Crystal record: Al2CGe (P63/mmc)

This crystal was built from Ti2CGe (P63/mmc) by replacing Ti by Al.

Method
PBEsol: plane-wave DFT, gave the structure
MACE-MPA-0: machine-learned potential, relaxed for itself

Computing times, on virtual CPUs of a shared Intel Xeon (Granite Rapids) server
Method | k-points | One run
PBEsol | 14×14×3 | 26 s on 1 CPU
r2SCAN | 14×14×3 | 20 s on 1 CPU
MACE-MPA-0 | n/a | under 1 s on 1 CPU
One run is the wall time to compute the 8-atom cell from scratch, at fixed geometry with those k-points, plus any analysis of its bands, orbitals and charges, which differs between methods.

The density of states is a broadened average over interpolated bands, and can be 20% or more from the value at the Fermi level itself. The orbitals' densities at the program's own Fermi level add up to more than the PBEsol density of states. Two such values in three are over 10% too low, and some by half. The formation energy's elemental references include diamond-cubic C.

Structure
data_Al2CGe
_symmetry_space_group_name_H-M 'P63/mmc'
_symmetry_Int_Tables_number 194
_cell_length_a 3.082
_cell_length_b 3.082
_cell_length_c 12.739
_cell_angle_alpha 90
_cell_angle_beta 90
_cell_angle_gamma 120
loop_
_atom_site_label
_atom_site_fract_x
_atom_site_fract_y
_atom_site_fract_z
C1 0 0 0
Al1 0.3333 0.6667 0.0815
Ge1 0.6667 0.3333 0.25

Properties
Property | PBEsol | MACE-MPA-0
Formation energy (eV/atom) | −0.049 | 0.007
Volume per atom (Å³) | 13.10 | 13.95
Bulk modulus (GPa) | 125 | 105
Density of states at E_F (states/eV per atom) | 0.11 | n/a
Shear modulus (GPa) | 74 | 33
Debye temperature from elasticity (K) | 577 | 392
Highest phonon at Γ (cm⁻¹) | 605 | 480

It has no band gap in PBEsol, and the states at the Fermi level are mainly Ge p.

Stability
At 0 K, PBEsol finds no imaginary vibration in a supercell of 144 atoms.